Relaxed structures: YWN3

Films of YWN3 with (100) faces were cut to different thicknesses. Each has the bulk's composition, and bare surfaces. Indices refer to the conventional cell of the ordered crystal (Ama2). The in-plane lattice was held at the bulk's, and all atoms relaxed.

YWN3 (Ama2), relaxed in HSE06:
{"group": "Ama2", "cell": {"a": 3.737, "b": 14.522, "c": 5.422}, "sites": [["N", "4b", 0.25, 0.0549, 0.6366], ["N", "4b", 0.25, 0.3038, 0.2286], ["N", "4b", 0.25, 0.3815, 0.7286], ["W", "4b", 0.25, 0.4116, 0.0477], ["Y", "4b", 0.25, 0.1711, 0.9988]]}

YWN3 (Ama2), relaxed in PBEsol:
{"group": "Ama2", "cell": {"a": 3.728, "b": 14.478, "c": 5.395}, "sites": [["N", "4b", 0.25, 0.0552, 0.6398], ["N", "4b", 0.25, 0.3027, 0.2295], ["N", "4b", 0.25, 0.382, 0.7242], ["W", "4b", 0.25, 0.4116, 0.0482], ["Y", "4b", 0.25, 0.1709, 0.9986]]}

The (100) surface of YWN3 (Ama2), 3.7 Å film, relaxed in HSE06:
10
Lattice="5.4225 0 0 -2.7112 7.2601 0 0 0 14.8642" pbc="T T F"
N 2.558 0.626 6.262
Y -0.152 2.931 6.624
N -1.492 4.802 6.613
N 1.188 4.803 6.614
W -0.152 5.991 6.859
W 2.559 1.269 8.005
Y 2.56 4.329 8.241
N 1.219 2.458 8.251
N 3.899 2.457 8.25
N -0.153 6.635 8.602

The (100) surface of YWN3 (Ama2), 3.7 Å film, relaxed in PBEsol:
10
Lattice="5.3949 0 0 -2.6974 7.239 0 0 0 14.8642" pbc="T T F"
N 2.545 0.631 6.261
Y -0.151 2.916 6.621
N -1.495 4.771 6.602
N 1.193 4.772 6.603
W -0.152 5.973 6.85
W 2.546 1.266 8.014
Y 2.547 4.323 8.243
N 1.202 2.468 8.262
N 3.891 2.467 8.261
N -0.152 6.608 8.603

The (100) surface of YWN3 (Ama2), 3.7 Å film, relaxed in r2SCAN:
10
Lattice="5.4273 0 0 -2.7137 7.2773 0 0 0 14.8642" pbc="T T F"
N 2.56 0.634 6.26
Y -0.151 2.927 6.618
N -1.496 4.81 6.604
N 1.192 4.811 6.605
W -0.153 6.005 6.852
W 2.561 1.272 8.012
Y 2.562 4.35 8.246
N 1.218 2.467 8.26
N 3.906 2.466 8.259
N -0.154 6.644 8.605

The (100) surface of YWN3 (Ama2), 5.6 Å film, relaxed in HSE06:
15
Lattice="5.4225 0 0 -2.7112 7.2601 0 0 0 16.7283" pbc="T T F"
N -1.008 4.382 6.355
N 2.003 0.745 6.456
Y -0.128 2.374 6.631
W -0.188 6.044 6.584
N 1.53 5.814 6.804
W 2.306 1.191 8.364
N 3.948 2.005 8.364
N 1.223 2.715 8.364
Y 2.85 4.587 8.364
N -0.76 6.288 8.364
N 1.53 5.814 9.924
Y -0.128 2.374 10.097
W -0.188 6.044 10.144
N 2.003 0.745 10.272
N -1.008 4.382 10.374

The (100) surface of YWN3 (Ama2), 5.6 Å film, relaxed in PBEsol:
15
Lattice="5.3949 0 0 -2.6974 7.239 0 0 0 16.7283" pbc="T T F"
N 2.002 0.751 6.443
N -1.005 4.356 6.366
Y -0.146 2.352 6.633
W -0.183 6.032 6.587
N 1.548 5.806 6.835
W 2.281 1.185 8.364
N 3.914 2.039 8.364
N 1.19 2.712 8.364
Y 2.855 4.542 8.364
N -0.76 6.27 8.364
N 1.548 5.806 9.893
Y -0.146 2.352 10.095
W -0.183 6.032 10.142
N 2.002 0.751 10.285
N -1.005 4.356 10.362

The (100) surface of YWN3 (Ama2), 5.6 Å film, relaxed in r2SCAN:
15
Lattice="5.4273 0 0 -2.7137 7.2773 0 0 0 16.7283" pbc="T T F"
N -0.993 4.387 6.343
N 2.015 0.747 6.445
Y -0.153 2.362 6.618
W -0.178 6.06 6.585
N 1.552 5.844 6.812
W 2.295 1.198 8.364
N 3.93 2.037 8.364
N 1.2 2.718 8.364
Y 2.851 4.589 8.364
N -0.762 6.294 8.364
N 1.552 5.844 9.916
Y -0.153 2.362 10.111
W -0.178 6.06 10.143
N 2.015 0.747 10.284
N -0.993 4.387 10.385

The (100) surface of YWN3 (Ama2), 7.5 Å film, relaxed in HSE06:
20
Lattice="5.4225 0 0 -2.7112 7.2601 0 0 0 18.5925" pbc="T T F"
N 2.404 0.711 6.347
N -1.036 4.428 6.37
Y -0.375 2.398 6.58
W -0.106 6.024 6.739
N 1.603 5.731 6.882
N 1.195 2.7 8.126
W 2.355 1.295 8.172
Y 2.843 4.499 8.28
N 3.895 2.233 8.425
N -0.742 6.399 8.465
N 1.969 0.861 10.127
N 1.184 5.027 10.167
Y 0.132 2.762 10.313
W -0.357 5.965 10.42
N -1.517 4.561 10.467
N 4.314 1.529 11.71
W 2.605 1.236 11.854
Y 2.336 4.863 12.013
N 1.675 2.832 12.223
N -0.307 6.549 12.246

The (100) surface of YWN3 (Ama2), 7.5 Å film, relaxed in PBEsol:
20
Lattice="5.3949 0 0 -2.6974 7.239 0 0 0 18.5925" pbc="T T F"
N 2.432 0.713 6.338
N -1.04 4.396 6.381
Y -0.403 2.364 6.589
W -0.105 6.003 6.741
N 1.616 5.709 6.902
N 1.174 2.702 8.118
W 2.338 1.288 8.172
Y 2.838 4.475 8.297
N 3.878 2.239 8.457
N -0.755 6.383 8.467
N 1.943 0.856 10.126
N 1.181 5 10.136
Y 0.141 2.764 10.296
W -0.36 5.951 10.42
N -1.524 4.537 10.474
N 4.314 1.53 11.691
W 2.593 1.236 11.852
Y 2.294 4.875 12.003
N 1.657 2.843 12.211
N -0.266 6.526 12.254

The (100) surface of YWN3 (Ama2), 7.5 Å film, relaxed in r2SCAN:
20
Lattice="5.4273 0 0 -2.7137 7.2773 0 0 0 18.5925" pbc="T T F"
N 2.347 0.715 6.337
N -1.024 4.43 6.366
Y -0.342 2.39 6.574
W -0.115 6.044 6.733
N 1.612 5.782 6.88
N 1.207 2.731 8.137
W 2.352 1.3 8.171
Y 2.847 4.517 8.269
N 3.914 2.211 8.417
N -0.753 6.409 8.464
N 1.96 0.868 10.128
N 1.201 5.066 10.175
Y 0.133 2.76 10.324
W -0.362 5.977 10.421
N -1.506 4.546 10.456
N 4.326 1.495 11.713
W 2.599 1.233 11.86
Y 2.371 4.887 12.018
N 1.69 2.847 12.226
N -0.367 6.562 12.256
